Crystal record: CsRb3Na2Li2Te4 (Fmm2)

CsRb3Na2Li2Te4 was derived from K2NaLiTe2 (P-4m2) by replacing 75% of the K by Rb in an ordered pattern, then replacing K by Cs.

The geometry is from HSE06 (VASP, 520 eV cutoff) under symmetry constraints. Single-point runs followed with SCAN (VASP) and the hybrid B3LYP (VASP). Values from the machine-learned potential PET-OMat-S follow a separate relaxation.

Computing times, on virtual CPUs of a shared Intel Xeon server
Method | k-points | One run
HSE06 (VASP) | 2×2×2 | 4.8 min on 4 CPUs
r2SCAN (VASP) | 4×4×4 | 6.2 min on 2 CPUs
SCAN (VASP) | 4×4×4 | 7.5 min on 2 CPUs
B3LYP (VASP) | 2×2×2 | 1.8 min on 8 CPUs
PET-OMat-S | n/a | under 1 s on 1 CPU
One run is the wall time to compute the 12-atom cell from scratch, at fixed geometry with those k-points, plus any analysis of its bands, orbitals and charges, which differs between methods. Semilocal runs correct the energies, forces and stresses of HSE06 (VASP) for a coarse k-mesh, and a single run's time leaves them out.

Spin-orbit coupling is left out of the properties listed below, though the crystal holds Te. B3LYP is a global hybrid with parameters that were fitted to molecules. The HSE06 k-mesh is coarse, which can put its gap about 0.05 eV off.

Property | Method and value
Band gap (eV) | HSE06 gives 2.90, SCAN gives 2.62, B3LYP gives 3.34
Formation energy (eV/atom) | HSE06 gives −1.139, PET-OMat-S gives −1.028
Volume per atom (Å³) | HSE06 gives 36.12, PET-OMat-S gives 36.73
Bulk modulus (GPa) | PET-OMat-S gives 16
Harmonic-mean electron mass (m_e) | HSE06 gives 0.242

In HSE06 the valence edge is mainly Te p.

At 0 K, PET-OMat-S finds no imaginary vibration in a supercell of 48 atoms.

The crystal is orthorhombic (Fmm2). Its primitive cell in POSCAR format:
CsRb3Na2Li2Te4
1.0
-5.1239 5.1333 0
-5.1239 -5.1333 0
5.1239 0 8.2401
Li Na Rb Cs Te
2 2 3 1 4
Direct
0.0012 0.4988 0
0.4988 0.0012 0
0.9966 0.9966 0.0009
0.5042 0.5042 0.0009
0.4181 0.9181 0.3362
0.9181 0.4181 0.3362
0.0846 0.0846 0.6692
0.5758 0.5758 0.6516
0.6517 0.1517 0.8035
0.1517 0.6517 0.8035
0.8539 0.8539 0.2079
0.3451 0.3451 0.1903